Relaxed structures: Fe5Co3Ni2

Biaxial strain was applied to Fe5Co3Ni2 in the (001) plane. Positive strain is tensile. Indices refer to the conventional cell of the ordered crystal (Cmmm). On the tetragonal axes of the simpler crystal in which Co and Ni aren't told apart, (001) is of the type {001}. The atoms and the rest of the lattice relaxed, so that the only stress is the imposed one.

Fe5Co3Ni2 (Cmmm), spin-polarized, relaxed in PBEsol (VASP):
{"group": "Cmmm", "cell": {"a": 3.563, "b": 17.88, "c": 3.388}, "sites": [["Co", "2d", 0, 0, 0.5], ["Co", "4j", 0, 0.199, 0.5], ["Fe", "2b", 0, 0.5, 0], ["Fe", "4i", 0, 0.0999, 0], ["Fe", "4i", 0, 0.3002, 0], ["Ni", "4j", 0, 0.4, 0.5]]}

Fe5Co3Ni2 (Cmmm), -1% biaxial strain in the (001) plane, spin-polarized, relaxed in PBEsol (VASP):
{"group": "Cmmm", "cell": {"a": 3.528, "b": 17.702, "c": 3.441}, "sites": [["Co", "2d", 0, 0, 0.5], ["Co", "4j", 0, 0.1994, 0.5], ["Fe", "2b", 0, 0.5, 0], ["Fe", "4i", 0, 0.1001, 0], ["Fe", "4i", 0, 0.3002, 0], ["Ni", "4j", 0, 0.3998, 0.5]]}

Fe5Co3Ni2 (Cmmm), +1% biaxial strain in the (001) plane, spin-polarized, relaxed in PBEsol (VASP):
{"group": "Cmmm", "cell": {"a": 3.599, "b": 18.059, "c": 3.329}, "sites": [["Co", "2d", 0, 0, 0.5], ["Co", "4j", 0, 0.1986, 0.5], ["Fe", "2b", 0, 0.5, 0], ["Fe", "4i", 0, 0.0997, 0], ["Fe", "4i", 0, 0.3002, 0], ["Ni", "4j", 0, 0.4002, 0.5]]}

Fe5Co3Ni2 (Cmmm), +2% biaxial strain in the (001) plane, spin-polarized, relaxed in PBEsol (VASP):
{"group": "Cmmm", "cell": {"a": 3.634, "b": 18.238, "c": 3.272}, "sites": [["Co", "2d", 0, 0, 0.5], ["Co", "4j", 0, 0.1984, 0.5], ["Fe", "2b", 0, 0.5, 0], ["Fe", "4i", 0, 0.0996, 0], ["Fe", "4i", 0, 0.3001, 0], ["Ni", "4j", 0, 0.4002, 0.5]]}

Fe5Co3Ni2 (Cmmm), +2% biaxial strain in the (001) plane, other dimensions held, spin-polarized, relaxed in PBEsol (VASP):
{"group": "Cmmm", "cell": {"a": 3.634, "b": 18.238, "c": 3.389}, "sites": [["Co", "2d", 0, 0, 0.5], ["Co", "4j", 0, 0.1986, 0.5], ["Fe", "2b", 0, 0.5, 0], ["Fe", "4i", 0, 0.0997, 0], ["Fe", "4i", 0, 0.3002, 0], ["Ni", "4j", 0, 0.4002, 0.5]]}
